Computed properties of Zr5TaAu2 (P-4m2)

Zr5TaAu2 was modelled from V3Au (Pm-3n) by replacing 83.3% of the V by Zr in an ordered pattern, then replacing V by Ta.

How was it computed?
r2SCAN: meta-GGA DFT, gave the structure
HSE06: hybrid DFT, relaxed for itself
PBEsol: plane-wave DFT, relaxed for itself
PET-OMat-S: machine-learned potential, relaxed for itself

Computing times, on virtual CPUs of a shared AMD EPYC server
Method | k-points | One run
r2SCAN | 7×7×7 | 82 s on 1 CPU
PBEsol | 7×7×7 | 46 s on 1 CPU
r2SCAN (second run) | 7×7×7 | 49 s on 1 CPU
HSE06 | 6×6×6 | 1.7 min on 6 CPUs
PET-OMat-S | n/a | under 1 s on 1 CPU
One run is the wall time to compute the 8-atom cell from scratch, at fixed geometry with those k-points, plus any analysis of its bands, orbitals and charges, which differs between methods.

HSE06 tends to make a metal's bands too wide and its moments too large, so a GGA is often nearer to measurement. The density of states is a broadened average over interpolated bands, and can be 20% or more from the value at the Fermi level itself.

Where are the atoms?
data_Zr5TaAu2
_symmetry_space_group_name_H-M 'P-4m2'
_symmetry_Int_Tables_number 115
_cell_length_a 5.45
_cell_length_b 5.45
_cell_length_c 5.451
_cell_angle_alpha 90
_cell_angle_beta 90
_cell_angle_gamma 90
loop_
_atom_site_label
_atom_site_fract_x
_atom_site_fract_y
_atom_site_fract_z
Zr1 0.253 0 0.2562
Zr2 0.5 0.5 0
Ta1 0.5 0.5 0.5
Au1 0 0.5 0.2479

What does the calculation predict?
Property | r2SCAN | HSE06 | PBEsol | PET-OMat-S
Formation energy (eV/atom) | −0.322 | −0.290 | −0.339 | −0.290
Volume per atom (Å³) | 20.24 | 20.18 | 19.65 | 20.55
Bulk modulus (GPa) | n/a | 138 | 144 | 124
Density of states at E_F (states/eV per atom) | 0.77 | 0.58 | 0.86 | n/a
Shear modulus (GPa) | n/a | 75 | 69 | 57
Debye temperature from elasticity (K) | n/a | 324 | 310 | 285
Highest phonon at Γ (cm⁻¹) | 258 | 265 | 259 | 236

It has no band gap in r2SCAN, and the states at the Fermi level are mainly Zr d. It has none in HSE06 either.

What is known of its stability?
At 0 K, r2SCAN finds no imaginary vibration at the zone centre.